Relaxed structures: Ag2ClF2

Films of Ag2ClF2 with (001) faces were cut to different thicknesses. Each has the bulk's composition, and bare surfaces. Indices refer to the conventional cell of the ordered crystal (Fddd). The in-plane lattice was held at the bulk's, and all atoms relaxed.

Ag2ClF2 (Fddd), relaxed in r2SCAN+D3(BJ)-ATM (our DFT code):
{"group": "Fddd", "origin": 2, "cell": {"a": 7.76, "b": 8.996, "c": 9.531}, "sites": [["Ag", "16f", 0.125, 0.3504, 0.125], ["Cl", "8b", 0.125, 0.125, 0.625], ["F", "16g", 0.125, 0.125, 0.2673]]}

Ag2ClF2 (Fddd), relaxed in optB88-vdW (CP2K):
{"group": "Fddd", "origin": 2, "cell": {"a": 7.907, "b": 9.178, "c": 9.593}, "sites": [["Ag", "16f", 0.125, 0.3498, 0.125], ["Cl", "8b", 0.125, 0.125, 0.625], ["F", "16g", 0.125, 0.125, 0.2687]]}

The (001) surface of Ag2ClF2 (Fddd), 4.7 Å film, relaxed in r2SCAN (our DFT code):
10
Lattice="5.9486 -0.0154 0 -0.8675 5.885 0 0 0 17.4083" pbc="T T F"
F 0 0 6.861
Cl 2.974 -0.008 7.186
Ag 1.168 1.464 7.803
Ag 3.913 4.405 7.803
F -0.434 2.943 8.559
F 2.541 2.935 8.849
Ag 4.142 1.457 9.605
Ag 0.939 4.413 9.605
Cl 0 0 10.222
F 2.974 -0.008 10.548

The (001) surface of Ag2ClF2 (Fddd), 4.7 Å film, relaxed in PBEsol (our DFT code):
10
Lattice="5.9196 -0.0004 0 -0.8485 5.8585 0 0 0 17.4083" pbc="T T F"
F 0 0 6.84
Cl 2.96 0 7.214
Ag 1.159 1.424 7.852
Ag 3.912 4.434 7.852
F -0.424 2.929 8.576
F 2.536 2.929 8.832
Ag 4.118 1.424 9.557
Ag 0.953 4.434 9.557
Cl 0 0 10.194
F 2.96 0 10.568

The (001) surface of Ag2ClF2 (Fddd), 4.7 Å film, relaxed in r2SCAN+D3(BJ)-ATM (our DFT code):
10
Lattice="5.9404 -0.0105 0 -0.8614 5.8776 0 0 0 17.4083" pbc="T T F"
F 0 0 6.858
Cl 2.97 -0.005 7.19
Ag 1.165 1.464 7.804
Ag 3.913 4.403 7.804
F -0.431 2.939 8.558
F 2.539 2.934 8.85
Ag 4.136 1.459 9.604
Ag 0.943 4.408 9.604
Cl 0 0 10.218
F 2.97 -0.005 10.55

The (001) surface of Ag2ClF2 (Fddd), 4.7 Å film, relaxed in optB88-vdW (CP2K):
10
Lattice="6.0582 -0.0137 0 -0.8815 5.9938 0 0 0 17.4083" pbc="T T F"
F 0 0 6.758
Cl 3.029 -0.007 7.223
Ag 1.151 1.493 7.768
Ag 4.025 4.487 7.768
F -0.441 2.997 8.647
F 2.588 2.99 8.761
Ag 4.181 1.486 9.64
Ag 0.996 4.494 9.64
Cl 0 0 10.185
F 3.029 -0.007 10.65

The (001) surface of Ag2ClF2 (Fddd), 7.1 Å film, relaxed in r2SCAN (our DFT code):
15
Lattice="5.9486 -0.0154 0 -0.8675 5.885 0 0 0 19.7797" pbc="T T F"
F 0 0 6.685
Cl 2.974 -0.008 7.62
Ag 1.111 1.489 7.673
Ag 3.97 4.381 7.673
F -0.434 2.943 8.13
F 2.541 2.935 8.452
Cl 0 0 9.89
Ag 4.027 1.648 9.89
Ag 1.054 4.222 9.89
F 2.541 2.935 11.328
F 2.974 -0.008 11.65
Ag 1.314 1.313 12.107
Ag 3.767 4.557 12.107
Cl -0.434 2.943 12.159
F 0 0 13.095

The (001) surface of Ag2ClF2 (Fddd), 7.1 Å film, relaxed in PBEsol (our DFT code):
15
Lattice="5.9196 -0.0004 0 -0.8485 5.8585 0 0 0 19.7797" pbc="T T F"
F 0 0 6.709
Ag 1.105 1.469 7.733
Ag 3.967 4.39 7.733
Cl 2.96 0 7.833
F -0.424 2.929 8.053
F 2.536 2.929 8.459
Cl 0 0 9.89
Ag 4.026 1.639 9.89
Ag 1.045 4.219 9.89
F 2.536 2.929 11.32
F 2.96 0 11.726
Cl -0.424 2.929 11.947
Ag 1.295 1.304 12.047
Ag 3.776 4.555 12.047
F 0 0 13.071

The (001) surface of Ag2ClF2 (Fddd), 7.1 Å film, relaxed in r2SCAN+D3(BJ)-ATM (our DFT code):
15
Lattice="5.9404 -0.0105 0 -0.8614 5.8776 0 0 0 19.7797" pbc="T T F"
F 0 0 6.692
Cl 2.97 -0.005 7.639
Ag 1.11 1.487 7.687
Ag 3.969 4.381 7.687
F -0.431 2.939 8.137
F 2.539 2.934 8.455
Cl 0 0 9.89
Ag 4.022 1.65 9.89
Ag 1.057 4.217 9.89
F 2.539 2.934 11.324
F 2.97 -0.005 11.642
Ag 1.312 1.311 12.093
Cl -0.431 2.939 12.141
Ag 3.767 4.556 12.093
F 0 0 13.088

The (001) surface of Ag2ClF2 (Fddd), 7.1 Å film, relaxed in optB88-vdW (CP2K):
15
Lattice="6.0582 -0.0137 0 -0.8815 5.9938 0 0 0 19.7797" pbc="T T F"
F 0 0 6.649
Cl 3.029 -0.007 7.674
Ag 1.12 1.526 7.661
Ag 4.057 4.454 7.661
F -0.441 2.997 8.274
F 2.588 2.99 8.458
Cl 0 0 9.89
Ag 4.115 1.669 9.89
Ag 1.062 4.311 9.89
F 2.588 2.99 11.321
F 3.029 -0.007 11.505
Ag 1.35 1.327 12.119
Cl -0.441 2.997 12.106
Ag 3.827 4.653 12.119
F 0 0 13.131

The (001) surface of Ag2ClF2 (Fddd), 9.5 Å film, relaxed in r2SCAN (our DFT code):
20
Lattice="5.9486 -0.0154 0 -0.8675 5.885 0 0 0 22.1511" pbc="T T F"
F 0 0 6.741
Cl 2.974 -0.008 7.527
Ag 1.118 1.482 7.696
Ag 3.963 4.388 7.696
F -0.434 2.943 8.328
F 2.541 2.935 8.318
Ag 4.078 1.659 9.895
Ag 1.003 4.21 9.895
Cl 0 0 10.014
F 2.974 -0.008 11.089
F 2.541 2.935 11.063
Cl -0.434 2.943 12.137
Ag 1.436 1.268 12.256
Ag 3.645 4.602 12.256
F 0 0 13.823
F 2.974 -0.008 13.833
Ag 4.397 1.445 14.455
Ag 0.684 4.424 14.455
Cl 2.541 2.935 14.624
F -0.434 2.943 15.41

The (001) surface of Ag2ClF2 (Fddd), 9.5 Å film, relaxed in PBEsol (our DFT code):
20
Lattice="5.9196 -0.0004 0 -0.8485 5.8585 0 0 0 22.1511" pbc="T T F"
F 0 0 6.795
Cl 2.96 0 7.685
Ag 1.114 1.468 7.763
Ag 3.957 4.39 7.763
F -0.424 2.929 8.345
F 2.536 2.929 8.312
Ag 4.078 1.637 9.913
Ag 0.993 4.221 9.913
Cl 0 0 10.075
F 2.536 2.929 11.008
F 2.96 0 11.143
Cl -0.424 2.929 12.076
Ag 1.417 1.292 12.238
Ag 3.654 4.566 12.238
F 0 0 13.806
F 2.96 0 13.839
Ag 4.381 1.46 14.388
Ag 0.69 4.398 14.388
Cl 2.536 2.929 14.466
F -0.424 2.929 15.356

The (001) surface of Ag2ClF2 (Fddd), 9.5 Å film, relaxed in r2SCAN+D3(BJ)-ATM (our DFT code):
20
Lattice="5.9404 -0.0105 0 -0.8614 5.8776 0 0 0 22.1511" pbc="T T F"
F 0 0 6.759
Cl 2.97 -0.005 7.553
Ag 1.117 1.48 7.719
Ag 3.962 4.387 7.719
F -0.431 2.939 8.34
F 2.539 2.934 8.335
Ag 4.077 1.664 9.904
Ag 1.002 4.203 9.904
Cl 0 0 10.03
F 2.97 -0.005 11.081
F 2.539 2.934 11.071
Cl -0.431 2.939 12.121
Ag 1.433 1.265 12.247
Ag 3.646 4.602 12.247
F 0 0 13.811
F 2.97 -0.005 13.816
Ag 4.393 1.448 14.432
Ag 0.686 4.419 14.432
Cl 2.539 2.934 14.598
F -0.431 2.939 15.392

The (001) surface of Ag2ClF2 (Fddd), 9.5 Å film, relaxed in optB88-vdW (CP2K):
20
Lattice="6.0582 -0.0137 0 -0.8815 5.9938 0 0 0 22.1511" pbc="T T F"
F 0 0 6.758
Cl 3.029 -0.007 7.53
Ag 1.135 1.522 7.707
Ag 4.042 4.458 7.707
F -0.441 2.997 8.434
F 2.588 2.99 8.422
Ag 4.152 1.684 9.888
Ag 1.025 4.296 9.888
Cl 0 0 10.079
F 3.029 -0.007 10.962
F 2.588 2.99 11.19
Cl -0.441 2.997 12.072
Ag 1.465 1.299 12.263
Ag 3.711 4.681 12.263
F 0 0 13.717
F 3.029 -0.007 13.729
Ag 4.482 1.461 14.444
Ag 0.694 4.519 14.444
Cl 2.588 2.99 14.621
F -0.441 2.997 15.393
